Trigonal InHgB2C2 from first principles

InHgB2C2 was modelled from LiAgB2C2 (P-3m1; itself made from LiBC by substitution) by replacing Ag by Hg, then replacing Li by In.

Method
Our DFT code relaxed the cell in rVV10, with our DFT code's soft PAW datasets, plane waves to 420 eV, Gaussian smearing of 0.1 eV.

Computing times, on virtual CPUs of a shared Intel Xeon (Granite Rapids) server
Method | k-points | One run
rVV10 (our DFT code) | 17×17×4 | 79 s on 1 CPU
r2SCAN+rVV10 (VASP) | 17×17×4 | not given
One run is the wall time to compute the 6-atom cell from scratch, at fixed geometry with those k-points, plus any analysis of its bands, orbitals and charges, which differs between methods.

A machine-learned potential finds that this structure, once disturbed, distorts and gains at least 144 meV per atom. The density of states is a broadened average over interpolated bands, and can be 20% or more from the value at the Fermi level itself. The formation energy's elemental references include diamond-cubic C. The geometry comes from the rVV10 functional, which tends to make lattice constants too large, by up to about 3%.

Structure
The crystal is trigonal (P-3m1). Its primitive cell in extended XYZ format, in Å:
6
Lattice="2.8289 0 0 -1.4144 2.4499 0 0 0 11.4929" pbc="T T T"
In 0 0 0
B 0 1.633 2.719
B 1.414 0.817 8.774
C 0 1.633 8.79
C 1.414 0.817 2.703
Hg 0 0 5.746

Properties
Formation energy (eV/atom): rVV10 gives 0.397
Volume per atom (Å³): rVV10 gives 13.28
Density of states at E_F (states/eV per atom): rVV10 gives 0.33
Highest phonon at Γ (cm⁻¹): rVV10 gives 763

It has no band gap in rVV10, and the states at the Fermi level are mainly C p and B p.

Stability
At 0 K, rVV10 finds it unstable, with imaginary vibration at the zone centre (down to 89i cm⁻¹). In rVV10 it is unstable against its elements.